Crystal record: BaMnWO6 (P312)

The starting structure is a calculated one from the Alexandria database (agm005094154).

Method
The geometry is from HSE06 (our DFT code, 420 eV cutoff) under symmetry constraints. Single-point runs followed with local-orbital LDA+U (SIESTA; U = 3.5 eV on Mn 3d). Values from r2SCAN (our DFT code) follow a separate relaxation.

Computing times, on virtual CPUs of a shared AMD EPYC server
Method | k-points | One run
HSE06 (our DFT code) | 6×6×5 | 1.7 min on 4 CPUs
HSE06 (VASP) | 3×3×3 | not given
r2SCAN (our DFT code) | 6×6×5 | 98 s on 1 CPU
LDA+U (SIESTA) | 6×6×5 | not given
r2SCAN (our DFT code, second run) | 6×6×5 | 48 s on 1 CPU
TASK (VASP) | 6×6×5 | not given
PBEsol+DMFT (w2dynamics) | 8×8×6 | not given
One run is the wall time to compute the 9-atom cell from scratch, at fixed geometry with those k-points, plus any analysis of its bands, orbitals and charges, which differs between methods. Semilocal runs correct the energies, forces and stresses of HSE06 (VASP) for a coarse k-mesh, and a single run's time leaves them out. DMFT's k-points and times are for primitive cells, which can have fewer atoms, and one run covers its bands and all the iterations of its loop.

Spin-orbit coupling is left out of the properties listed below, though the crystal holds W. The formation energy's elemental references include antiferromagnetic fcc Mn. Bulk BaMnWO6 was computed with parallel spins. At its relaxed geometry under PBEsol, the lower of two antiparallel starts ends within 15 meV per magnetic atom, so the true order is left open.

Properties
Property | Method and value
Band gap (eV) | HSE06 gives 3.73, r2SCAN gives 2.35, LDA+U gives 2.09
Formation energy (eV/atom) | HSE06 gives −2.301, r2SCAN gives −2.548
Spin moment per atom (μB) | HSE06 gives 0.33, r2SCAN gives 0.33, LDA+U gives 0.33
Volume per atom (Å³) | HSE06 gives 14.36, r2SCAN gives 14.42
Harmonic-mean hole mass (m_e) | r2SCAN gives 1.93

In HSE06 the valence edge is mainly O p and Mn d; the conduction edge is mainly Mn d and O p. Dynamical mean-field theory (PBEsol+DMFT in w2dynamics; U = 6.8 eV and J = 0.76 eV on Mn d; a static U of 8 eV on O p) describes the paramagnet at 600 K. Such results depend on U and J, and a gap is typically 0.6 eV off. The paramagnet is an insulator, whose states are 53% Mn d just below the gap and 68% just above. It has a gap of about 2.4 eV and unscreened d moments of up to 2.9 μB.

Stability
At 0 K, PBEsol in our DFT code finds no imaginary vibration at the zone centre.

Structure
{"space_group": "P312 (No. 149)", "abc_angstrom": [5.098, 5.098, 5.741], "angles": [90, 90, 120], "sites": [["O", "6l", 0.0024, 0.6087, 0.3134], ["Mn", "1d", 0.3333, 0.6667, 0.5], ["Ba", "1a", 0, 0, 0], ["W", "1f", 0.6667, 0.3333, 0.5]]}

Ba has 6 O at 2.69 Å; Mn has 6 O at 1.89 Å; W has 6 O at 1.91 Å.